Relaxed structures: GdBi

Biaxial strain was applied to GdBi in the (111) plane. Positive strain is tensile. The atoms and the rest of the lattice relaxed, so that the only stress is the imposed one.

GdBi (Fm-3m), -1.6% biaxial strain in the (111) plane, spin-polarized, relaxed in PBEsol (VASP):
{"group": "R-3m", "cell": {"a": 4.379, "c": 11.087}, "sites": [["Bi", "3b", 0, 0, 0.5], ["Gd", "3a", 0, 0, 0]]}

GdBi (Fm-3m), -0.8% biaxial strain in the (111) plane, spin-polarized, relaxed in PBEsol (VASP):
{"group": "R-3m", "cell": {"a": 4.415, "c": 10.994}, "sites": [["Bi", "3b", 0, 0, 0.5], ["Gd", "3a", 0, 0, 0]]}

GdBi (Fm-3m), +0.8% biaxial strain in the (111) plane, spin-polarized, relaxed in PBEsol (VASP):
{"group": "R-3m", "cell": {"a": 4.486, "c": 10.812}, "sites": [["Bi", "3b", 0, 0, 0.5], ["Gd", "3a", 0, 0, 0]]}

GdBi (Fm-3m), +1.6% biaxial strain in the (111) plane, spin-polarized, relaxed in PBEsol (VASP):
{"group": "R-3m", "cell": {"a": 4.522, "c": 10.711}, "sites": [["Bi", "3b", 0, 0, 0.5], ["Gd", "3a", 0, 0, 0]]}

GdBi (Fm-3m), +1.6% biaxial strain in the (111) plane, other dimensions held, spin-polarized, relaxed in PBEsol (VASP):
{"group": "R-3m", "cell": {"a": 4.522, "c": 10.901}, "sites": [["Bi", "3b", 0, 0, 0.5], ["Gd", "3a", 0, 0, 0]]}
